Relaxed structures: Si3C

In Si3C, one C atom in 8 was replaced by B, P or S. All runs used one cell of 32 atoms, in which the atoms and the lattice relaxed.

Si3C (R-3m), relaxed in r2SCAN (VASP):
{"group": "R-3m", "cell": {"a": 3.429, "c": 34.923}, "sites": [["C", "6c", 0, 0, 0.2164], ["Si", "6c", 0, 0, 0.033], ["Si", "6c", 0, 0, 0.2711], ["Si", "6c", 0, 0, 0.4664]]}

Si3C (R-3m), relaxed in LDA (CP2K):
{"group": "R-3m", "cell": {"a": 3.336, "c": 35.113}, "sites": [["C", "6c", 0, 0, 0.2159], ["Si", "6c", 0, 0, 0.0323], ["Si", "6c", 0, 0, 0.2697], ["Si", "6c", 0, 0, 0.4668]]}

B substituting for C in Si3C (R-3m), 1 in 8, relaxed in r2SCAN (VASP):
{"group": "R3m", "cell": {"a": 6.88, "c": 35.053}, "sites": [["B", "3a", 0, 0, 0.2149], ["C", "3a", 0, 0, 0.7824], ["C", "9b", 0.1669, 0.3339, 0.117], ["C", "9b", 0.1677, 0.3354, 0.5496], ["Si", "3a", 0, 0, 0.0331], ["Si", "3a", 0, 0, 0.2713], ["Si", "3a", 0, 0, 0.4666], ["Si", "3a", 0, 0, 0.5339], ["Si", "3a", 0, 0, 0.7287], ["Si", "3a", 0, 0, 0.9669], ["Si", "9b", 0, 0.5, 0.7294], ["Si", "9b", 0.0004, 0.5002, 0.9674], ["Si", "9b", 0.0008, 0.5004, 0.2705], ["Si", "9b", 0.0039, 0.5019, 0.5337], ["Si", "9b", 0.0048, 0.5024, 0.4667], ["Si", "9b", 0.1667, 0.3334, 0.3664]]}

B substituting for C in Si3C (R-3m), 1 in 8, relaxed in PBEsol (GPAW):
{"group": "R3m", "cell": {"a": 6.78, "c": 35.492}, "sites": [["B", "3a", 0, 0, 0.7859], ["C", "3a", 0, 0, 0.2172], ["C", "9b", 0.0017, 0.5008, 0.7844], ["C", "9b", 0.1667, 0.3335, 0.5488], ["Si", "3a", 0, 0, 0.0327], ["Si", "3a", 0, 0, 0.2703], ["Si", "3a", 0, 0, 0.4665], ["Si", "3a", 0, 0, 0.533], ["Si", "3a", 0, 0, 0.7303], ["Si", "3a", 0, 0, 0.9676], ["Si", "9b", 0.167, 0.334, 0.3654], ["Si", "9b", 0.1672, 0.3343, 0.6025], ["Si", "9b", 0.1673, 0.3346, 0.0641], ["Si", "9b", 0.1674, 0.3349, 0.3007], ["Si", "9b", 0.169, 0.3379, 0.8], ["Si", "9b", 0.169, 0.338, 0.8663]]}

P substituting for C in Si3C (R-3m), 1 in 8, relaxed in r2SCAN (VASP):
{"group": "R3m", "cell": {"a": 6.978, "c": 35.035}, "sites": [["C", "3a", 0, 0, 0.2184], ["C", "9b", 0.0011, 0.5006, 0.2165], ["C", "9b", 0.0074, 0.5037, 0.7837], ["P", "3a", 0, 0, 0.7833], ["Si", "3a", 0, 0, 0.0328], ["Si", "3a", 0, 0, 0.2722], ["Si", "3a", 0, 0, 0.4654], ["Si", "3a", 0, 0, 0.5333], ["Si", "3a", 0, 0, 0.7194], ["Si", "3a", 0, 0, 0.9665], ["Si", "9b", 0.0003, 0.5002, 0.2715], ["Si", "9b", 0.0008, 0.5004, 0.9665], ["Si", "9b", 0.0029, 0.5015, 0.7289], ["Si", "9b", 0.0134, 0.5067, 0.0324], ["Si", "9b", 0.1691, 0.3382, 0.8683], ["Si", "9b", 0.1879, 0.3759, 0.8018]]}

P substituting for C in Si3C (R-3m), 1 in 8, relaxed in PBEsol (GPAW):
{"group": "R3m", "cell": {"a": 6.926, "c": 35.258}, "sites": [["C", "3a", 0, 0, 0.2177], ["C", "9b", 0.0007, 0.5004, 0.2161], ["C", "9b", 0.0051, 0.5025, 0.7842], ["P", "3a", 0, 0, 0.7828], ["Si", "3a", 0, 0, 0.0327], ["Si", "3a", 0, 0, 0.2713], ["Si", "3a", 0, 0, 0.4657], ["Si", "3a", 0, 0, 0.5333], ["Si", "3a", 0, 0, 0.7189], ["Si", "3a", 0, 0, 0.9668], ["Si", "9b", 0.0002, 0.5001, 0.2708], ["Si", "9b", 0.0009, 0.5005, 0.9667], ["Si", "9b", 0.0034, 0.5017, 0.7299], ["Si", "9b", 0.0172, 0.5086, 0.032], ["Si", "9b", 0.1686, 0.3372, 0.8683], ["Si", "9b", 0.1872, 0.3744, 0.8021]]}

S substituting for C in Si3C (R-3m), 1 in 8, relaxed in r2SCAN (VASP) (doubtful: the cell, or its vacuum, may be too small for this result):
{"group": "R3m", "cell": {"a": 7.008, "c": 34.933}, "sites": [["C", "3a", 0, 0, 0.7794], ["C", "9b", 0.0076, 0.5038, 0.2182], ["C", "9b", 0.1672, 0.3344, 0.1174], ["S", "3a", 0, 0, 0.2139], ["Si", "3a", 0, 0, 0.034], ["Si", "3a", 0, 0, 0.2756], ["Si", "3a", 0, 0, 0.4674], ["Si", "3a", 0, 0, 0.5354], ["Si", "3a", 0, 0, 0.7256], ["Si", "3a", 0, 0, 0.9672], ["Si", "9b", 0.0001, 0.5001, 0.2725], ["Si", "9b", 0.0005, 0.5002, 0.729], ["Si", "9b", 0.0038, 0.5019, 0.0336], ["Si", "9b", 0.0082, 0.5041, 0.465], ["Si", "9b", 0.0925, 0.5463, 0.5307], ["Si", "9b", 0.1685, 0.3369, 0.3008]]}

S substituting for C in Si3C (R-3m), 1 in 8, relaxed in PBEsol (GPAW) (doubtful: the cell, or its vacuum, may be too small for this result):
{"group": "R3m", "cell": {"a": 6.968, "c": 35.072}, "sites": [["C", "3a", 0, 0, 0.7799], ["C", "9b", 0.009, 0.5045, 0.2178], ["C", "9b", 0.1671, 0.3342, 0.1179], ["S", "3a", 0, 0, 0.2132], ["Si", "3a", 0, 0, 0.0337], ["Si", "3a", 0, 0, 0.2751], ["Si", "3a", 0, 0, 0.4675], ["Si", "3a", 0, 0, 0.5354], ["Si", "3a", 0, 0, 0.7262], ["Si", "3a", 0, 0, 0.9673], ["Si", "9b", 0.0002, 0.5001, 0.2718], ["Si", "9b", 0.0012, 0.5006, 0.7298], ["Si", "9b", 0.0048, 0.5024, 0.0334], ["Si", "9b", 0.008, 0.504, 0.465], ["Si", "9b", 0.0897, 0.5448, 0.5305], ["Si", "9b", 0.1688, 0.3377, 0.3011]]}

S substituting for C in Si3C (R-3m), 1 in 8, relaxed in LDA (CP2K) (doubtful: the cell, or its vacuum, may be too small for this result):
{"group": "R3m", "cell": {"a": 6.905, "c": 34.707}, "sites": [["C", "3a", 0, 0, 0.7796], ["C", "9b", 0.0082, 0.5041, 0.2181], ["C", "9b", 0.1671, 0.3341, 0.1176], ["S", "3a", 0, 0, 0.2135], ["Si", "3a", 0, 0, 0.0338], ["Si", "3a", 0, 0, 0.2755], ["Si", "3a", 0, 0, 0.4674], ["Si", "3a", 0, 0, 0.5354], ["Si", "3a", 0, 0, 0.726], ["Si", "3a", 0, 0, 0.9673], ["Si", "9b", 0, 0.5, 0.272], ["Si", "9b", 0.0009, 0.5004, 0.7295], ["Si", "9b", 0.0043, 0.5021, 0.0334], ["Si", "9b", 0.0079, 0.5039, 0.465], ["Si", "9b", 0.0891, 0.5446, 0.5305], ["Si", "9b", 0.1689, 0.3378, 0.301]]}
